Tetragonal In3Ge from first principles

In3Ge was derived from In3Sn (I4/mmm) by replacing Sn by Ge.

We optimised the atoms and lattice with plane-wave r2SCAN, keeping the symmetry. For comparison we relaxed it with the hybrid HSE06.

Computing times, on virtual CPUs of a shared AMD EPYC server
Method | k-points | One run
r2SCAN | 9×9×9 | 33 s on 1 CPU
r2SCAN (second run) | 9×9×9 | 17 s on 1 CPU
HSE06 | 7×7×7 | 26 s on 4 CPUs
One run is the wall time to compute the 4-atom cell from scratch, at fixed geometry with those k-points, plus any analysis of its bands, orbitals and charges, which differs between methods.

A machine-learned potential finds that this structure, once disturbed, distorts and gains at least 26 meV per atom. The plasma energy is the unscreened one, from the bands' slopes on the Fermi surface, which was sampled on a fine grid of its own, and not on the k-mesh. It is not the plasmon's energy, which is shifted by transitions between bands. Among metals that have been measured, Drude fits to optical data mostly come within 10% of such values for simple and noble metals. They are up to about 40% lower for transition metals and their compounds, and lower still for strongly correlated ones. The mean over directions is a root mean square. The product ρλ of resistivity and mean free path follows from the Fermi surface alone, which was sampled on a fine grid of its own, and not on the k-mesh. It assumes one mean free path λ for all electrons, and gives neither ρ nor λ by itself. The smaller it is, the less resistivity a thin film's or wire's surfaces add. As a guide to real films it is rough: among metals that have been measured, fits to resistivity against thickness match it for some, and are larger for most, at times tenfold. The mean over directions is a harmonic one. HSE06 tends to make a metal's bands too wide and its moments too large, so a GGA is often nearer to measurement.

{"space_group": "I4/mmm (No. 139)", "abc_angstrom": [4.586, 4.586, 9.219], "angles": [90, 90, 90], "sites": [["In", "2a", 0, 0, 0], ["In", "4d", 0, 0.5, 0.25], ["Ge", "2b", 0, 0, 0.5]]}

Property | Method and value
Formation energy (eV/atom) | r2SCAN gives 0.166, HSE06 gives 0.147
Volume per atom (Å³) | r2SCAN gives 24.23, HSE06 gives 24.66
Drude plasma energy (mean over directions), in eV | r2SCAN gives 9.72
Resistivity times mean free path, ρλ (mean over directions), in 10⁻¹⁶ Ω m² | r2SCAN gives 7.17

It has no band gap in r2SCAN, and the states at the Fermi level are mainly In p, Ge p and In s. It has none in HSE06 either.

At 0 K, PBEsol in a DFT program finds it unstable against strain. In r2SCAN it is unstable against its elements.